Relaxed structures: MgSiN2

In MgSiN2, a fraction x of the Si atoms was replaced by Sn. Every composition used one cell of 16 atoms with 4 of these sites, and the atoms and the lattice relaxed.

Mg2SnSiN4 (Pm), relaxed in PBEsol:
{"group": "Pm", "cell": {"a": 5.381, "b": 3.241, "c": 5.648, "beta": 90.35}, "sites": [["Mg", "1a", 0.5076, 0, 0.0146], ["Mg", "1b", 0.5164, 0.5, 0.489], ["N", "1a", 0.1155, 0, 0.0353], ["N", "1a", 0.6723, 0, 0.3367], ["N", "1b", 0.109, 0.5, 0.4657], ["N", "1b", 0.6054, 0.5, 0.8325], ["Si", "1a", 0.9803, 0, 0.3275], ["Sn", "1b", 0.9735, 0.5, 0.832]]}
